Relaxed structures: WMoAl10

Biaxial strain was applied to WMoAl10 in the (0001) plane. Positive strain is tensile. The atoms and the rest of the lattice relaxed, so that the only stress is the imposed one.

WMoAl10 (P312), -2% biaxial strain in the (0001) plane, relaxed in PBEsol (GPAW):
{"group": "P312", "cell": {"a": 4.784, "c": 8.913}, "sites": [["Al", "1b", 0, 0, 0.5], ["Al", "1c", "1/3", "2/3", 0], ["Al", "1d", "1/3", "2/3", 0.5], ["Al", "1e", "2/3", "1/3", 0], ["Al", "6l", 0.3335, 0.0037, 0.7504], ["Mo", "1a", 0, 0, 0], ["W", "1f", "2/3", "1/3", 0.5]]}

WMoAl10 (P312), -1% biaxial strain in the (0001) plane, relaxed in PBEsol (GPAW):
{"group": "P312", "cell": {"a": 4.833, "c": 8.875}, "sites": [["Al", "1b", 0, 0, 0.5], ["Al", "1c", "1/3", "2/3", 0], ["Al", "1d", "1/3", "2/3", 0.5], ["Al", "1e", "2/3", "1/3", 0], ["Al", "6l", 0.3336, 0.0043, 0.7504], ["Mo", "1a", 0, 0, 0], ["W", "1f", "2/3", "1/3", 0.5]]}

WMoAl10 (P312), +1% biaxial strain in the (0001) plane, relaxed in PBEsol (GPAW):
{"group": "P312", "cell": {"a": 4.931, "c": 8.799}, "sites": [["Al", "1b", 0, 0, 0.5], ["Al", "1c", "1/3", "2/3", 0], ["Al", "1d", "1/3", "2/3", 0.5], ["Al", "1e", "2/3", "1/3", 0], ["Al", "6l", 0.3336, 0.0058, 0.7504], ["Mo", "1a", 0, 0, 0], ["W", "1f", "2/3", "1/3", 0.5]]}

WMoAl10 (P312), +2% biaxial strain in the (0001) plane, relaxed in PBEsol (GPAW):
{"group": "P312", "cell": {"a": 4.98, "c": 8.761}, "sites": [["Al", "1b", 0, 0, 0.5], ["Al", "1c", "1/3", "2/3", 0], ["Al", "1d", "1/3", "2/3", 0.5], ["Al", "1e", "2/3", "1/3", 0], ["Al", "6l", 0.3336, 0.0066, 0.7504], ["Mo", "1a", 0, 0, 0], ["W", "1f", "2/3", "1/3", 0.5]]}

WMoAl10 (P312), +2% biaxial strain in the (0001) plane, other dimensions held, relaxed in PBEsol (GPAW):
{"group": "P312", "cell": {"a": 4.98, "c": 8.837}, "sites": [["Al", "1b", 0, 0, 0.5], ["Al", "1c", "1/3", "2/3", 0], ["Al", "1d", "1/3", "2/3", 0.5], ["Al", "1e", "2/3", "1/3", 0], ["Al", "6l", 0.3337, 0.0068, 0.7504], ["Mo", "1a", 0, 0, 0], ["W", "1f", "2/3", "1/3", 0.5]]}
